Relaxed structures: C16H28N2O2Zn

In C16H28N2O2Zn, every O atom was replaced by S, Se or Te. Each began in the structure of C16H28N2O2Zn, and the atoms and the lattice relaxed within its symmetry.

C16H28N2S2Zn (C2), relaxed in rVV10 (our DFT code):
{"group": "C2", "cell": {"a": 21.809, "b": 6.204, "c": 17.129, "beta": 128.62}, "sites": [["C", "4c", 0.0465, 0.2531, 0.8194], ["C", "4c", 0.0504, 0.0836, 0.8864], ["C", "4c", 0.06, 0.2561, 0.1386], ["C", "4c", 0.0634, 0.8856, 0.3859], ["C", "4c", 0.0706, 0.7299, 0.324], ["C", "4c", 0.1104, 0.9214, 0.9229], ["C", "4c", 0.1109, 0.4149, 0.6064], ["C", "4c", 0.1234, 0.0315, 0.4451], ["C", "4c", 0.1343, 0.2054, 0.5087], ["C", "4c", 0.1372, 0.1775, 0.2372], ["C", "4c", 0.1391, 0.7595, 0.9929], ["C", "4c", 0.1745, 0.352, 0.7166], ["C", "4c", 0.1969, 0.5415, 0.7873], ["C", "4c", 0.1991, 0.3562, 0.2911], ["C", "4c", 0.201, 0.3577, 0.5414], ["C", "4c", 0.2058, 0.6223, 0.0152], ["H", "4c", 0.0113, 0.2544, 0.255], ["H", "4c", 0.0202, 0.746, 0.2443], ["H", "4c", 0.0408, 0.4072, 0.1511], ["H", "4c", 0.0564, 0.4148, 0.8516], ["H", "4c", 0.057, 0.4598, 0.595], ["H", "4c", 0.0699, 0.5627, 0.3449], ["H", "4c", 0.0707, 0.2942, 0.0855], ["H", "4c", 0.0906, 0.2229, 0.8095], ["H", "4c", 0.1246, 0.1155, 0.286], ["H", "4c", 0.1247, 0.7564, 0.3336], ["H", "4c", 0.1294, 0.5597, 0.5887], ["H", "4c", 0.1391, 0.9332, 0.8889], ["H", "4c", 0.1482, 0.5874, 0.787], ["H", "4c", 0.1524, 0.2153, 0.7339], ["H", "4c", 0.1592, 0.0403, 0.2201], ["H", "4c", 0.1709, 0.0204, 0.4405], ["H", "4c", 0.1786, 0.4889, 0.3123], ["H", "4c", 0.179, 0.5227, 0.5152], ["H", "4c", 0.1912, 0.4501, 0.0078], ["H", "4c", 0.2116, 0.425, 0.2434], ["H", "4c", 0.2121, 0.6847, 0.7647], ["H", "4c", 0.22, 0.6608, 0.9657], ["H", "4c", 0.227, 0.2922, 0.7278], ["H", "4c", 0.2299, 0.3066, 0.5102], ["H", "4c", 0.2414, 0.1468, 0.9069], ["H", "4c", 0.2451, 0.3654, 0.6231], ["H", "4c", 0.2455, 0.7965, 0.6402], ["H", "4c", 0.2482, 0.502, 0.8641], ["N", "4c", 0.0015, 0.0897, 0.907], ["N", "4c", 0.0915, 0.2366, 0.5376], ["S", "4c", 0.0234, 0.8583, 0.6318], ["S", "4c", 0.1113, 0.6893, 0.0648], ["Zn", "2a", 0, 0.8894, 0], ["Zn", "2b", 0, 0.0506, 0.5]]}

C16H28N2S2Zn (C2), relaxed in r2SCAN+D3(BJ) (our DFT code):
{"group": "C2", "cell": {"a": 21.648, "b": 6.231, "c": 17.114, "beta": 128.24}, "sites": [["C", "4c", 0.0467, 0.2494, 0.8197], ["C", "4c", 0.0507, 0.0843, 0.8872], ["C", "4c", 0.0591, 0.2566, 0.1377], ["C", "4c", 0.0628, 0.8911, 0.3866], ["C", "4c", 0.0696, 0.7371, 0.3246], ["C", "4c", 0.11, 0.4119, 0.6055], ["C", "4c", 0.1104, 0.9233, 0.9235], ["C", "4c", 0.1228, 0.0352, 0.4448], ["C", "4c", 0.1336, 0.207, 0.5082], ["C", "4c", 0.1354, 0.1772, 0.2351], ["C", "4c", 0.1384, 0.7644, 0.9934], ["C", "4c", 0.1732, 0.3474, 0.7142], ["C", "4c", 0.1944, 0.5328, 0.7848], ["C", "4c", 0.1975, 0.3531, 0.2881], ["C", "4c", 0.2, 0.358, 0.5402], ["C", "4c", 0.2043, 0.6255, 0.0155], ["H", "4c", 0.0109, 0.2491, 0.2534], ["H", "4c", 0.0192, 0.7537, 0.246], ["H", "4c", 0.0399, 0.4055, 0.1506], ["H", "4c", 0.0562, 0.4105, 0.8504], ["H", "4c", 0.0564, 0.4558, 0.5949], ["H", "4c", 0.0686, 0.572, 0.3452], ["H", "4c", 0.0705, 0.296, 0.0855], ["H", "4c", 0.0906, 0.218, 0.8096], ["H", "4c", 0.1222, 0.1174, 0.2834], ["H", "4c", 0.1232, 0.7626, 0.3331], ["H", "4c", 0.1285, 0.5559, 0.5883], ["H", "4c", 0.1393, 0.9325, 0.8897], ["H", "4c", 0.145, 0.5765, 0.7837], ["H", "4c", 0.1513, 0.21, 0.7305], ["H", "4c", 0.157, 0.0406, 0.218], ["H", "4c", 0.1699, 0.0248, 0.4392], ["H", "4c", 0.1777, 0.4847, 0.3098], ["H", "4c", 0.178, 0.521, 0.5146], ["H", "4c", 0.1882, 0.4562, 0.0067], ["H", "4c", 0.2096, 0.4204, 0.24], ["H", "4c", 0.21, 0.6756, 0.7634], ["H", "4c", 0.22, 0.6631, 0.9676], ["H", "4c", 0.2258, 0.291, 0.7251], ["H", "4c", 0.2288, 0.3079, 0.509], ["H", "4c", 0.2437, 0.3656, 0.6209], ["H", "4c", 0.2438, 0.1465, 0.907], ["H", "4c", 0.2448, 0.4928, 0.8608], ["H", "4c", 0.2473, 0.7933, 0.6444], ["N", "4c", 0.0021, 0.0923, 0.9082], ["N", "4c", 0.0908, 0.2368, 0.5369], ["S", "4c", 0.0231, 0.8647, 0.6294], ["S", "4c", 0.1102, 0.7002, 0.0648], ["Zn", "2a", 0, 0.8988, 0], ["Zn", "2b", 0, 0.0557, 0.5]]}

C16H28N2S2Zn (C2), relaxed in BEEF-vdW (VASP):
{"group": "C2", "cell": {"a": 22.291, "b": 6.45, "c": 17.703, "beta": 127.46}, "sites": [["C", "4c", 0.0441, 0.2511, 0.8217], ["C", "4c", 0.0477, 0.0898, 0.887], ["C", "4c", 0.0603, 0.2531, 0.1371], ["C", "4c", 0.064, 0.8919, 0.3914], ["C", "4c", 0.0716, 0.7429, 0.3313], ["C", "4c", 0.1066, 0.9368, 0.9225], ["C", "4c", 0.1086, 0.3987, 0.6041], ["C", "4c", 0.1217, 0.0319, 0.4476], ["C", "4c", 0.1321, 0.1981, 0.5092], ["C", "4c", 0.1332, 0.1791, 0.232], ["C", "4c", 0.134, 0.7806, 0.9891], ["C", "4c", 0.1699, 0.3421, 0.7093], ["C", "4c", 0.1877, 0.5247, 0.7754], ["C", "4c", 0.1931, 0.3503, 0.2818], ["C", "4c", 0.1968, 0.3441, 0.5393], ["C", "4c", 0.1983, 0.6487, 0.0078], ["H", "4c", 0.0107, 0.2504, 0.2487], ["H", "4c", 0.0243, 0.7613, 0.256], ["H", "4c", 0.0414, 0.3994, 0.1476], ["H", "4c", 0.0526, 0.4066, 0.8512], ["H", "4c", 0.0567, 0.4383, 0.5944], ["H", "4c", 0.0694, 0.5827, 0.3498], ["H", "4c", 0.0729, 0.2863, 0.0876], ["H", "4c", 0.0873, 0.2224, 0.8125], ["H", "4c", 0.1198, 0.1262, 0.2788], ["H", "4c", 0.1242, 0.7658, 0.3407], ["H", "4c", 0.1253, 0.5386, 0.586], ["H", "4c", 0.135, 0.9496, 0.8902], ["H", "4c", 0.1398, 0.5613, 0.7751], ["H", "4c", 0.1505, 0.2082, 0.7271], ["H", "4c", 0.155, 0.0445, 0.2179], ["H", "4c", 0.1673, 0.0223, 0.4418], ["H", "4c", 0.1729, 0.4815, 0.2999], ["H", "4c", 0.1761, 0.5026, 0.5163], ["H", "4c", 0.1829, 0.4846, 0.9974], ["H", "4c", 0.2006, 0.6647, 0.753], ["H", "4c", 0.207, 0.4092, 0.2362], ["H", "4c", 0.2132, 0.6907, 0.9614], ["H", "4c", 0.2215, 0.2926, 0.72], ["H", "4c", 0.2239, 0.2976, 0.5075], ["H", "4c", 0.2367, 0.491, 0.8483], ["H", "4c", 0.2395, 0.348, 0.6165], ["H", "4c", 0.2453, 0.2939, 0.3478], ["H", "4c", 0.2485, 0.665, 0.0818], ["N", "4c", 0.0002, 0.0952, 0.0929], ["N", "4c", 0.0907, 0.2278, 0.5381], ["S", "4c", 0.0196, 0.8636, 0.6245], ["S", "4c", 0.1072, 0.7108, 0.0583], ["Zn", "2a", 0, 0.9043, 0], ["Zn", "2b", 0, 0.0507, 0.5]]}

C16H28N2S2Zn (C2), relaxed in LDA (CP2K):
{"group": "C2", "cell": {"a": 21.158, "b": 6.077, "c": 16.785, "beta": 128.95}, "sites": [["C", "4c", 0.0473, 0.2454, 0.8175], ["C", "4c", 0.052, 0.0788, 0.8865], ["C", "4c", 0.0589, 0.2609, 0.138], ["C", "4c", 0.0625, 0.8885, 0.3837], ["C", "4c", 0.0686, 0.7338, 0.3198], ["C", "4c", 0.1105, 0.4183, 0.6066], ["C", "4c", 0.1117, 0.911, 0.9231], ["C", "4c", 0.1233, 0.0398, 0.4423], ["C", "4c", 0.1343, 0.2134, 0.5069], ["C", "4c", 0.1386, 0.1793, 0.2361], ["C", "4c", 0.1409, 0.7509, 0.996], ["C", "4c", 0.1745, 0.3495, 0.7175], ["C", "4c", 0.1983, 0.536, 0.7912], ["C", "4c", 0.2011, 0.3708, 0.5404], ["C", "4c", 0.202, 0.3588, 0.2919], ["C", "4c", 0.2082, 0.6071, 0.0205], ["H", "4c", 0.0137, 0.2479, 0.2581], ["H", "4c", 0.0152, 0.7514, 0.238], ["H", "4c", 0.0391, 0.4118, 0.1533], ["H", "4c", 0.0547, 0.468, 0.5941], ["H", "4c", 0.0592, 0.4125, 0.8499], ["H", "4c", 0.068, 0.5617, 0.3401], ["H", "4c", 0.0687, 0.309, 0.0832], ["H", "4c", 0.0912, 0.2099, 0.8049], ["H", "4c", 0.1237, 0.7612, 0.3278], ["H", "4c", 0.1264, 0.1097, 0.2859], ["H", "4c", 0.131, 0.5667, 0.5905], ["H", "4c", 0.1409, 0.916, 0.8877], ["H", "4c", 0.1473, 0.5883, 0.7886], ["H", "4c", 0.1504, 0.2075, 0.7321], ["H", "4c", 0.1604, 0.0412, 0.2161], ["H", "4c", 0.1713, 0.033, 0.4354], ["H", "4c", 0.1768, 0.538, 0.5113], ["H", "4c", 0.1824, 0.4912, 0.3168], ["H", "4c", 0.1916, 0.4318, 0.0122], ["H", "4c", 0.2131, 0.4363, 0.2424], ["H", "4c", 0.2173, 0.682, 0.7722], ["H", "4c", 0.2252, 0.6415, 0.9719], ["H", "4c", 0.2288, 0.2861, 0.7295], ["H", "4c", 0.2328, 0.32, 0.5109], ["H", "4c", 0.2376, 0.1294, 0.8987], ["H", "4c", 0.2394, 0.7974, 0.6391], ["H", "4c", 0.2457, 0.3846, 0.6244], ["H", "4c", 0.2498, 0.4902, 0.8704], ["N", "4c", 0.0028, 0.0917, 0.9086], ["N", "4c", 0.0906, 0.2415, 0.5366], ["S", "4c", 0.0243, 0.856, 0.6307], ["S", "4c", 0.1128, 0.6934, 0.0695], ["Zn", "2a", 0, 0.8961, 0], ["Zn", "2b", 0, 0.0538, 0.5]]}
